Relaxed structures from a DFT study of Nb on In's site in InP (F-43m)

They can include metastable forms and reference structures, such as a clean host or a free molecule. Learned potentials proposed many of the starting structures, and made any amorphous part.

A periodic cell (In26NbP27, charge +1, net moment 1 μB), relaxed in HSE06:
54
Lattice="-8.8286 0 8.8286 0 8.8286 8.8286 -8.8286 8.8286 0" pbc="T T T"
In -2.936 2.948 0.035
In -5.853 5.864 0.026
In -8.81 5.885 2.949
In -5.881 8.823 2.949
In -2.955 0.033 2.956
In -5.888 2.954 2.951
In -0.03 2.959 2.954
In -2.947 5.894 2.952
P -4.412 4.413 4.415
P -7.362 7.364 4.418
P -10.292 10.294 4.425
In -5.876 0.032 5.875
In -8.801 2.957 5.876
In -2.941 2.953 5.878
In -11.766 5.897 5.894
In -5.883 5.892 5.874
In -0.021 5.884 5.878
In -8.825 8.832 5.899
In -2.945 8.822 5.881
In -5.89 11.774 5.899
P -7.362 4.43 7.354
P -10.298 7.36 7.36
P -4.425 7.362 7.353
P -13.232 10.299 7.356
P -7.355 10.299 7.362
P -10.295 13.234 7.36
In -5.891 2.951 8.795
In -8.829 5.902 8.828
In -2.972 5.869 8.8
In -11.764 8.834 8.827
In -5.892 8.833 8.83
In -8.828 11.766 8.828
Nb -8.82 17.599 8.834
P -16.259 10.247 10.214
P -10.295 16.226 10.239
P -10.294 4.431 10.305
P -13.231 7.363 10.304
P -7.358 7.359 10.298
P -10.299 10.3 10.297
P -4.426 10.299 10.304
P -13.258 13.232 10.299
P -7.36 13.234 10.298
In -5.891 5.897 11.762
In -8.832 8.832 11.758
In -11.768 11.775 11.756
P -10.294 7.363 13.24
P -13.24 10.322 13.244
P -7.364 10.294 13.235
P -16.175 13.241 13.244
P -10.31 13.24 13.242
P -13.243 16.182 13.245
P -13.222 13.227 16.185
P -16.193 16.219 16.246
P -10.22 10.236 16.283

A periodic cell (In26NbP27, net moment 2 μB), relaxed in HSE06:
54
Lattice="-8.8286 0 8.8286 0 8.8286 8.8286 -8.8286 8.8286 0" pbc="T T T"
In -2.937 0.005 2.936
In -5.886 2.948 2.944
In -8.831 5.889 2.945
P -4.413 4.416 4.415
P -7.356 7.361 4.412
P -10.299 10.301 4.412
In -5.892 0.005 5.892
In -8.829 2.935 5.901
In -2.942 2.948 5.885
In -11.772 5.89 5.886
In -5.886 5.895 5.884
In -8.83 8.835 5.883
P -7.355 4.419 7.355
P -10.3 7.358 7.357
P -4.413 7.361 7.356
P -13.243 10.301 7.357
P -7.356 10.3 7.358
P -10.299 13.245 7.358
In -11.756 2.935 8.83
In -5.9 2.937 8.826
In -14.712 5.89 8.828
In -8.829 5.89 8.829
In -2.944 5.892 8.828
In -11.773 8.834 8.828
In -5.884 8.835 8.83
In -8.828 11.778 8.828
Nb -8.823 17.611 8.833
P -16.237 10.254 10.247
P -10.301 4.418 10.303
P -13.243 7.361 10.302
P -7.356 7.358 10.301
P -10.299 10.301 10.301
P -4.412 10.302 10.302
P -13.248 13.237 10.294
P -7.356 13.244 10.302
P -10.269 16.214 10.269
In -8.828 2.937 11.757
In -11.772 5.896 11.773
In -5.886 5.89 11.77
In -14.72 8.844 11.765
In -8.828 8.835 11.774
In -11.771 11.778 11.769
P -10.3 7.361 13.247
P -13.242 10.309 13.245
P -7.357 10.302 13.246
P -16.189 13.238 13.238
P -10.296 13.236 13.25
P -13.242 16.193 13.244
In -8.827 5.892 14.714
In -11.763 8.844 14.723
In -14.716 11.778 14.716
P -10.243 10.249 16.244
P -13.235 13.236 16.191
P -16.214 16.214 16.218

A periodic cell (In26NbP27, charge -2, net moment 2 μB), relaxed in HSE06:
54
Lattice="-8.8286 0 8.8286 0 8.8286 8.8286 -8.8286 8.8286 0" pbc="T T T"
P -4.412 4.403 4.416
P -7.36 7.342 4.403
P -10.308 10.286 4.385
In -5.886 5.891 5.892
In -8.83 8.837 5.864
In -11.783 11.731 5.878
In -8.797 14.737 5.949
P -13.279 10.285 7.348
P -10.313 13.215 7.343
P -7.355 4.403 7.356
P -4.395 7.339 7.368
P -10.304 7.361 7.354
P -7.35 10.293 7.356
Nb -8.844 0.166 8.813
In -8.831 5.884 8.826
In -11.797 8.837 8.825
In -5.86 8.836 8.834
In -8.825 11.783 8.832
In -5.949 14.736 8.798
In -14.713 11.76 8.858
In -11.702 14.737 8.864
P -10.095 16.257 10.109
P -10.301 4.403 10.302
P -13.259 7.343 10.295
P -7.353 7.358 10.303
P -16.192 10.268 10.305
P -10.303 10.293 10.305
P -4.375 10.278 10.315
P -7.336 13.215 10.322
P -13.237 13.263 10.299
In -8.855 14.737 11.713
In -11.666 17.528 11.68
In -11.77 5.891 11.766
In -14.719 8.837 11.769
In -8.824 8.836 11.793
In -5.871 11.727 11.783
In -17.632 11.766 11.781
In -11.779 11.784 11.781
In -14.689 14.734 11.796
P -13.238 10.298 13.246
P -10.306 13.27 13.235
P -13.245 16.254 13.242
P -10.291 7.339 13.256
P -7.343 10.281 13.276
P -16.182 13.264 13.252
In -11.765 8.829 14.717
In -14.702 11.784 14.709
In -8.849 11.774 14.693
In -11.798 14.736 14.688
In -14.813 17.529 14.813
P -10.316 10.303 16.159
P -13.247 13.268 16.184
P -16.382 16.255 16.386
In -11.785 11.768 17.634

A periodic cell (In26NbP27, charge -4), relaxed in HSE06:
54
Lattice="-8.8286 0 8.8286 0 8.8286 8.8286 -8.8286 8.8286 0" pbc="T T T"
P -4.407 4.39 4.421
P -7.344 7.338 4.405
P -10.313 10.281 4.379
In -5.88 5.882 5.907
In -8.828 8.834 5.85
In -2.934 8.779 5.888
In -11.771 11.723 5.896
P -13.292 10.278 7.345
P -10.316 13.228 7.345
P -7.342 4.382 7.367
P -4.381 7.309 7.393
P -10.306 7.355 7.352
P -7.348 10.291 7.356
Nb -8.933 0.253 8.73
In -8.83 5.868 8.827
In -11.811 8.835 8.826
In -5.848 8.833 8.83
In -8.823 11.8 8.832
In -14.731 11.705 8.92
In -11.648 14.763 8.94
P -9.986 16.339 10.057
P -16.265 10.159 10.238
P -10.291 4.384 10.315
P -13.261 7.342 10.309
P -7.349 7.352 10.305
P -10.302 10.291 10.303
P -4.36 10.27 10.317
P -7.325 13.224 10.326
P -13.242 13.257 10.29
In -11.62 17.483 11.65
In -8.869 14.768 11.701
In -11.76 5.885 11.77
In -8.827 8.833 11.802
In -14.728 8.874 11.764
In -17.575 11.712 11.768
In -5.873 11.713 11.778
In -11.788 11.785 11.789
In -14.669 14.724 11.81
P -16.184 13.259 13.244
P -10.318 13.287 13.218
P -13.253 16.296 13.232
P -10.267 7.309 13.266
P -13.223 10.292 13.259
P -7.338 10.271 13.286
In -14.692 11.784 14.698
In -8.859 11.789 14.67
In -11.819 14.746 14.666
In -17.557 14.757 14.827
In -14.848 17.48 14.859
P -10.385 10.351 16.087
P -13.265 13.288 16.174
P -16.452 16.34 16.487
In -11.806 11.788 17.617
In -14.795 14.777 17.602

A periodic cell (In26NbP27, charge -3, net moment 1 μB), relaxed in HSE06:
54
Lattice="-8.8286 0 8.8286 0 8.8286 8.8286 -8.8286 8.8286 0" pbc="T T T"
In -5.915 8.854 2.943
P -4.402 4.408 4.412
P -7.352 7.335 4.405
P -10.308 10.288 4.376
In -8.823 8.842 5.848
In -5.868 5.901 5.901
In -2.945 8.826 5.894
In -11.767 11.739 5.879
In -8.794 14.73 5.943
P -10.305 7.369 7.344
P -13.282 10.299 7.341
P -10.314 13.23 7.348
P -7.341 4.409 7.356
P -4.372 7.329 7.385
P -7.342 10.294 7.351
Nb -8.824 0.201 8.73
In -8.824 5.892 8.816
In -11.802 8.848 8.816
In -5.839 8.842 8.826
In -8.816 11.796 8.823
In -5.956 14.742 8.801
In -14.723 11.751 8.894
In -11.642 14.789 8.934
P -9.957 16.344 10.047
P -10.294 4.406 10.294
P -13.265 7.356 10.296
P -7.345 7.368 10.296
P -16.231 10.231 10.275
P -10.304 10.305 10.297
P -4.351 10.277 10.311
P -7.332 13.22 10.328
P -13.234 13.277 10.28
In -11.607 17.497 11.632
In -8.88 14.761 11.704
In -11.766 5.898 11.755
In -8.822 8.847 11.787
In -5.854 11.726 11.77
In -17.616 11.751 11.771
In -11.789 11.8 11.773
In -14.671 14.741 11.792
P -13.233 10.302 13.236
P -16.175 13.27 13.237
P -10.317 13.277 13.227
P -13.232 16.288 13.216
P -10.289 7.345 13.252
P -7.339 10.293 13.267
In -14.697 11.787 14.698
In -8.853 11.795 14.685
In -11.809 14.751 14.669
In -14.802 17.533 14.8
P -10.33 10.323 16.135
P -13.255 13.287 16.172
P -16.366 16.26 16.361
In -11.791 11.78 17.614

A periodic cell (In26NbP27, charge -1, net moment 3 μB), relaxed in HSE06:
54
Lattice="-8.8286 0 8.8286 0 8.8286 8.8286 -8.8286 8.8286 0" pbc="T T T"
P -4.413 4.408 4.415
P -7.353 7.35 4.418
P -10.302 10.297 4.41
In -5.891 5.881 5.894
In -8.826 8.833 5.88
In -11.768 11.771 5.891
P -7.358 4.394 7.36
P -4.411 7.349 7.358
P -10.301 7.355 7.358
P -13.251 10.297 7.355
P -7.354 10.305 7.357
P -10.3 13.252 7.356
Nb -8.844 0.075 8.816
In -8.83 5.877 8.827
In -11.78 8.833 8.832
In -5.878 8.833 8.826
In -8.827 11.789 8.83
In -14.729 11.748 8.858
In -11.744 14.747 8.852
P -10.214 16.245 10.23
P -10.296 4.393 10.3
P -13.242 7.35 10.305
P -7.356 7.353 10.3
P -16.196 10.228 10.294
P -10.301 10.305 10.302
P -4.404 10.295 10.304
P -13.242 13.245 10.291
P -7.352 13.251 10.306
In -11.738 17.629 11.741
In -11.764 5.881 11.765
In -14.711 8.834 11.778
In -8.831 8.833 11.776
In -17.629 11.749 11.761
In -11.779 11.781 11.782
In -5.887 11.768 11.768
In -14.709 14.712 11.776
In -8.845 14.743 11.753
P -10.298 7.349 13.243
P -13.239 10.299 13.246
P -7.353 10.295 13.249
P -16.191 13.244 13.244
P -10.296 13.248 13.242
P -13.242 16.201 13.244
In -11.774 8.829 14.707
In -14.702 11.781 14.708
In -8.851 11.759 14.715
In -17.633 14.746 14.739
In -11.777 14.711 14.71
In -14.747 17.628 14.746
P -10.307 10.26 16.172
P -13.242 13.248 16.194
P -16.26 16.246 16.27
In -11.765 11.757 17.632
In -14.737 14.745 17.64

A periodic cell (In26NbP27, charge +2), relaxed in DD-RSH-CAM:
54
Lattice="-8.8286 0 8.8286 0 8.8286 8.8286 -8.8286 8.8286 0" pbc="T T T"
In -5.866 5.874 0.041
In -2.956 2.963 0.052
In -5.884 2.954 2.947
In -2.949 5.891 2.95
In -2.965 0.056 2.964
In -0.048 2.963 2.954
In -8.792 5.874 2.963
In -5.878 8.807 2.95
P -4.413 4.414 4.416
P -7.358 7.366 4.421
P -10.288 10.292 4.429
In -5.863 0.056 5.863
In -8.782 2.96 5.877
In -2.943 2.953 5.882
In -11.763 5.897 5.894
In -5.88 5.89 5.878
In -0.041 5.875 5.865
In -8.823 8.829 5.905
In -2.951 8.804 5.878
In -5.897 11.771 5.895
P -7.364 4.431 7.364
P -10.3 7.359 7.357
P -4.424 7.367 7.359
P -13.224 10.293 7.366
P -7.356 10.302 7.357
P -10.29 13.23 7.365
In -5.873 2.963 8.777
In -8.829 5.912 8.828
In -2.963 5.873 8.783
In -11.751 8.83 8.833
In -5.906 8.83 8.825
In -8.827 11.755 8.83
Nb -8.819 17.585 8.837
P -16.305 10.214 10.173
P -10.254 16.258 10.243
P -10.292 4.432 10.294
P -13.233 7.367 10.299
P -7.356 7.359 10.302
P -10.3 10.302 10.301
P -4.43 10.293 10.292
P -13.245 13.238 10.302
P -7.364 13.232 10.295
In -5.894 5.897 11.762
In -8.833 8.831 11.752
In -11.762 11.77 11.761
P -10.298 7.368 13.235
P -13.241 10.315 13.245
P -7.367 10.294 13.229
P -16.182 13.239 13.239
P -10.304 13.236 13.249
P -13.242 16.181 13.243
P -13.238 13.237 16.183
P -16.235 16.258 16.236
P -10.168 10.195 16.328

A periodic cell (In26NbP27, charge +1, net moment 1 μB), relaxed in DD-RSH-CAM:
54
Lattice="-8.8286 0 8.8286 0 8.8286 8.8286 -8.8286 8.8286 0" pbc="T T T"
In -2.929 2.941 0.03
In -5.858 5.871 0.025
In -0.022 2.95 2.945
In -8.816 5.892 2.942
In -2.951 0.032 2.951
In -5.891 2.951 2.951
In -2.943 5.895 2.953
P -4.414 4.415 4.415
P -7.361 7.367 4.409
P -10.289 10.294 4.421
In -5.88 0.031 5.879
In -8.809 2.947 5.886
In -2.939 2.951 5.878
In -11.767 5.893 5.892
In -5.887 5.894 5.875
In -0.016 5.891 5.885
In -8.824 8.831 5.897
In -5.886 11.774 5.896
P -7.363 4.426 7.353
P -10.3 7.359 7.359
P -4.422 7.365 7.35
P -13.233 10.301 7.356
P -7.354 10.301 7.359
P -10.294 13.238 7.359
In -5.897 2.945 8.798
In -8.829 5.9 8.828
In -2.967 5.875 8.8
In -11.767 8.833 8.828
In -5.891 8.833 8.829
In -8.828 11.767 8.829
Nb -8.819 17.591 8.835
P -16.268 10.239 10.199
P -10.29 16.236 10.23
P -10.294 4.427 10.305
P -13.235 7.364 10.307
P -7.355 7.359 10.3
P -10.302 10.301 10.298
P -4.423 10.301 10.303
P -13.257 13.233 10.293
P -7.361 13.24 10.3
In -5.891 5.893 11.765
In -14.718 8.831 11.767
In -8.832 8.832 11.759
In -11.771 11.775 11.759
P -10.294 7.368 13.247
P -13.24 10.311 13.244
P -7.367 10.295 13.239
P -16.182 13.239 13.247
P -10.303 13.239 13.241
P -13.243 16.186 13.244
In -11.765 8.829 14.72
P -13.224 13.229 16.192
P -10.21 10.226 16.298
P -16.198 16.229 16.255

A periodic cell (In26NbP27, net moment 2 μB), relaxed in DD-RSH-CAM:
54
Lattice="-8.8286 0 8.8286 0 8.8286 8.8286 -8.8286 8.8286 0" pbc="T T T"
In -2.936 0.005 2.934
In -5.886 2.948 2.944
In -8.832 5.891 2.944
P -4.413 4.416 4.415
P -7.355 7.362 4.411
P -10.299 10.302 4.412
In -5.893 0.005 5.893
In -8.831 2.933 5.904
In -2.942 2.948 5.885
In -11.772 5.889 5.886
In -5.886 5.895 5.884
In -8.829 8.834 5.883
P -7.355 4.418 7.355
P -10.3 7.358 7.357
P -4.412 7.362 7.355
P -13.243 10.302 7.358
P -7.356 10.3 7.358
P -10.299 13.245 7.358
In -11.754 2.933 8.828
In -5.902 2.935 8.827
In -14.713 5.891 8.827
In -8.829 5.89 8.829
In -2.943 5.893 8.829
In -11.773 8.834 8.828
In -5.883 8.834 8.83
In -8.828 11.778 8.828
Nb -8.823 17.608 8.834
P -16.242 10.25 10.242
P -10.301 4.418 10.303
P -13.245 7.361 10.303
P -7.356 7.359 10.301
P -10.299 10.301 10.301
P -4.412 10.303 10.301
P -13.248 13.237 10.293
P -7.356 13.245 10.302
P -10.267 16.217 10.267
In -8.827 2.935 11.755
In -11.771 5.896 11.773
In -5.886 5.89 11.77
In -14.721 8.846 11.763
In -8.828 8.834 11.775
In -11.77 11.778 11.769
P -10.301 7.362 13.248
P -13.241 10.309 13.245
P -7.357 10.303 13.247
P -16.19 13.238 13.237
P -13.242 16.194 13.243
P -10.296 13.235 13.25
In -8.826 5.893 14.715
In -11.761 8.847 14.725
In -14.716 11.778 14.716
P -10.238 10.245 16.249
P -13.235 13.235 16.192
P -16.216 16.217 16.22

A periodic cell (In26NbP27, charge -2, net moment 2 μB), relaxed in DD-RSH-CAM:
54
Lattice="-8.8286 0 8.8286 0 8.8286 8.8286 -8.8286 8.8286 0" pbc="T T T"
P -4.412 4.405 4.416
P -7.361 7.341 4.402
P -10.31 10.285 4.382
In -5.887 5.891 5.892
In -8.831 8.837 5.863
In -11.784 11.73 5.876
In -8.797 14.737 5.95
P -13.282 10.283 7.346
P -10.314 13.215 7.341
P -7.355 4.402 7.356
P -4.394 7.339 7.37
P -10.304 7.361 7.354
P -7.35 10.293 7.356
Nb -8.845 0.171 8.812
In -8.831 5.884 8.826
In -11.797 8.837 8.824
In -5.859 8.836 8.835
In -8.825 11.784 8.832
In -5.95 14.734 8.798
In -14.713 11.76 8.858
In -11.701 14.736 8.865
P -10.09 16.257 10.104
P -10.301 4.402 10.302
P -13.26 7.343 10.293
P -7.353 7.358 10.303
P -16.195 10.267 10.301
P -10.303 10.294 10.304
P -4.372 10.277 10.317
P -7.335 13.214 10.324
P -13.237 13.265 10.299
In -8.855 14.735 11.712
In -11.662 17.525 11.677
In -11.77 5.892 11.766
In -14.72 8.837 11.768
In -8.824 8.836 11.793
In -5.869 11.725 11.784
In -17.631 11.766 11.781
In -11.778 11.784 11.781
In -14.689 14.736 11.797
P -13.238 10.296 13.246
P -10.307 13.272 13.235
P -13.245 16.26 13.242
P -10.29 7.338 13.257
P -7.342 10.279 13.279
P -16.181 13.266 13.252
In -11.764 8.829 14.719
In -14.702 11.783 14.709
In -8.849 11.774 14.692
In -11.799 14.738 14.687
In -14.817 17.526 14.817
P -10.312 10.302 16.163
P -13.247 13.27 16.183
P -16.386 16.256 16.391
In -11.785 11.768 17.633

A periodic cell (In26NbP27, charge -4), relaxed in DD-RSH-CAM:
54
Lattice="-8.8286 0 8.8286 0 8.8286 8.8286 -8.8286 8.8286 0" pbc="T T T"
P -4.408 4.391 4.42
P -7.344 7.339 4.404
P -10.317 10.281 4.376
In -8.829 8.834 5.849
In -5.881 5.882 5.907
In -2.932 8.776 5.889
In -11.773 11.723 5.895
P -13.296 10.277 7.342
P -10.318 13.231 7.344
P -7.341 4.38 7.368
P -4.38 7.307 7.396
P -10.306 7.356 7.352
P -7.35 10.291 7.357
Nb -8.935 0.255 8.728
In -8.83 5.867 8.827
In -11.812 8.835 8.825
In -5.847 8.834 8.831
In -8.823 11.803 8.832
In -14.73 11.704 8.921
In -11.647 14.763 8.941
P -9.983 16.339 10.054
P -16.27 10.159 10.233
P -10.29 4.381 10.316
P -13.263 7.343 10.308
P -7.349 7.352 10.304
P -10.302 10.291 10.301
P -4.356 10.268 10.32
P -7.323 13.226 10.328
P -13.241 13.259 10.29
In -11.617 17.479 11.648
In -8.869 14.768 11.702
In -11.759 5.885 11.769
In -8.826 8.834 11.803
In -14.73 8.876 11.763
In -17.573 11.711 11.77
In -5.871 11.711 11.779
In -11.787 11.783 11.789
In -14.668 14.727 11.811
P -16.183 13.262 13.245
P -10.318 13.29 13.217
P -13.254 16.301 13.233
P -10.263 7.306 13.266
P -13.223 10.29 13.26
P -7.335 10.268 13.289
In -14.692 11.783 14.699
In -8.859 11.79 14.669
In -11.82 14.748 14.665
In -17.556 14.757 14.827
In -14.851 17.476 14.861
P -10.381 10.348 16.091
P -13.267 13.291 16.174
P -16.456 16.34 16.49
In -11.807 11.788 17.617
In -14.795 14.778 17.602

A periodic cell (In26NbP27, charge -3, net moment 1 μB), relaxed in DD-RSH-CAM:
54
Lattice="-8.8286 0 8.8286 0 8.8286 8.8286 -8.8286 8.8286 0" pbc="T T T"
In -5.915 8.853 2.947
P -4.402 4.409 4.412
P -7.355 7.333 4.405
P -10.31 10.285 4.371
In -8.823 8.843 5.846
In -5.867 5.902 5.902
In -2.946 8.822 5.894
In -11.767 11.738 5.877
In -8.796 14.73 5.943
P -10.306 7.37 7.344
P -13.286 10.299 7.339
P -10.317 13.234 7.349
P -7.34 4.407 7.357
P -4.37 7.326 7.391
P -7.343 10.294 7.351
Nb -8.829 0.217 8.723
In -8.824 5.892 8.815
In -11.803 8.849 8.815
In -5.839 8.843 8.827
In -8.816 11.797 8.822
In -5.956 14.741 8.804
In -14.724 11.75 8.896
In -11.639 14.792 8.938
P -9.944 16.344 10.041
P -10.293 4.404 10.294
P -13.266 7.358 10.295
P -7.345 7.368 10.296
P -16.235 10.225 10.275
P -10.304 10.307 10.296
P -4.346 10.273 10.314
P -7.332 13.22 10.331
P -13.234 13.279 10.279
In -11.6 17.49 11.627
In -8.88 14.759 11.707
In -11.766 5.899 11.754
In -8.822 8.848 11.786
In -5.852 11.724 11.771
In -17.616 11.752 11.772
In -11.79 11.799 11.774
In -14.67 14.743 11.791
P -13.231 10.3 13.237
P -16.173 13.272 13.237
P -10.319 13.279 13.227
P -13.231 16.293 13.215
P -10.287 7.344 13.251
P -7.337 10.291 13.27
In -14.695 11.785 14.698
In -8.851 11.798 14.682
In -11.81 14.752 14.669
In -14.807 17.528 14.804
P -10.332 10.325 16.129
P -13.255 13.289 16.173
P -16.374 16.259 16.369
In -11.792 11.779 17.614

A periodic cell (In26NbP27, charge -1, net moment 3 μB), relaxed in DD-RSH-CAM:
54
Lattice="-8.8286 0 8.8286 0 8.8286 8.8286 -8.8286 8.8286 0" pbc="T T T"
P -4.413 4.409 4.416
P -7.353 7.351 4.417
P -10.302 10.297 4.409
In -5.892 5.881 5.895
In -8.826 8.833 5.88
In -11.768 11.77 5.891
P -7.358 4.392 7.36
P -4.411 7.349 7.358
P -10.301 7.355 7.358
P -13.252 10.297 7.355
P -7.354 10.305 7.357
P -10.3 13.253 7.356
Nb -8.844 0.073 8.815
In -8.83 5.877 8.827
In -11.781 8.833 8.832
In -5.878 8.833 8.826
In -8.827 11.789 8.83
In -14.731 11.747 8.859
In -11.743 14.748 8.852
P -10.21 16.247 10.227
P -10.296 4.392 10.3
P -13.243 7.351 10.305
P -7.356 7.353 10.3
P -16.201 10.224 10.289
P -10.302 10.305 10.302
P -4.403 10.295 10.304
P -13.241 13.245 10.29
P -7.352 13.252 10.306
In -11.736 17.627 11.74
In -11.764 5.881 11.764
In -14.713 8.836 11.776
In -8.831 8.833 11.776
In -17.628 11.748 11.76
In -11.779 11.781 11.782
In -5.887 11.768 11.768
In -14.708 14.712 11.776
In -8.845 14.744 11.752
P -10.298 7.349 13.243
P -13.239 10.298 13.246
P -16.191 13.245 13.245
P -10.295 13.249 13.242
P -13.242 16.203 13.244
P -7.352 10.295 13.25
In -11.772 8.83 14.709
In -14.702 11.78 14.708
In -8.853 11.758 14.716
In -17.632 14.747 14.74
In -11.777 14.71 14.71
In -14.748 17.627 14.748
P -10.302 10.256 16.177
P -13.243 13.249 16.195
P -16.262 16.248 16.273
In -11.763 11.755 17.63
In -14.738 14.746 17.641
